Relaxed structures: InSnSb

In InSnSb, every Sn atom was replaced by Ge or Pb. Each began in the structure of InSnSb, and the atoms and the lattice relaxed within its symmetry.

InSnSb (P63mc), relaxed in r2SCAN (VASP):
{"group": "P6_3mc", "cell": {"a": 4.294, "c": 11.184}, "sites": [["In", "2b", "1/3", "2/3", 0.9991], ["Sb", "2a", 0, 0, 0.168], ["Sn", "2b", "1/3", "2/3", 0.3198]]}

InSnSb (P63mc), relaxed in TM (VASP):
{"group": "P6_3mc", "cell": {"a": 4.193, "c": 11.107}, "sites": [["In", "2b", "1/3", "2/3", 0.9984], ["Sb", "2a", 0, 0, 0.1667], ["Sn", "2b", "1/3", "2/3", 0.3219]]}

InGeSb (P63mc), relaxed in PBEsol (VASP):
{"group": "P6_3mc", "cell": {"a": 4.046, "c": 10.815}, "sites": [["Ge", "2b", "1/3", "2/3", 0.3195], ["In", "2b", "1/3", "2/3", 0.9873], ["Sb", "2a", 0, 0, 0.1802]]}

InGeSb (P63mc), relaxed in TM (VASP):
{"group": "P6_3mc", "cell": {"a": 3.99, "c": 10.767}, "sites": [["Ge", "2b", "1/3", "2/3", 0.3228], ["In", "2b", "1/3", "2/3", 0.9848], ["Sb", "2a", 0, 0, 0.1794]]}

InPbSb (P63mc), relaxed in PBEsol (VASP):
{"group": "P6_3mc", "cell": {"a": 4.337, "c": 11.198}, "sites": [["In", "2b", "1/3", "2/3", 0.0086], ["Pb", "2b", "1/3", "2/3", 0.3227], ["Sb", "2a", 0, 0, 0.1557]]}

InPbSb (P63mc), relaxed in TM (VASP):
{"group": "P6_3mc", "cell": {"a": 4.318, "c": 11.18}, "sites": [["In", "2b", "1/3", "2/3", 0.0093], ["Pb", "2b", "1/3", "2/3", 0.3243], ["Sb", "2a", 0, 0, 0.1534]]}

InPbSb (P63mc), held on the lattice of InSnSb, relaxed in r2SCAN (VASP):
{"group": "P6_3mc", "cell": {"a": 4.294, "c": 11.185}, "sites": [["In", "2b", "1/3", "2/3", 0.0087], ["Pb", "2b", "1/3", "2/3", 0.3235], ["Sb", "2a", 0, 0, 0.1548]]}

InPbSb (P63mc), held on the lattice of InSnSb, relaxed in PBEsol (VASP):
{"group": "P6_3mc", "cell": {"a": 4.237, "c": 11.077}, "sites": [["In", "2b", "1/3", "2/3", 0.0066], ["Pb", "2b", "1/3", "2/3", 0.3253], ["Sb", "2a", 0, 0, 0.1551]]}

InPbSb (P63mc), held on the lattice of InSnSb, relaxed in TM (VASP):
{"group": "P6_3mc", "cell": {"a": 4.194, "c": 11.074}, "sites": [["In", "2b", "1/3", "2/3", 0.0067], ["Pb", "2b", "1/3", "2/3", 0.3264], ["Sb", "2a", 0, 0, 0.1539]]}
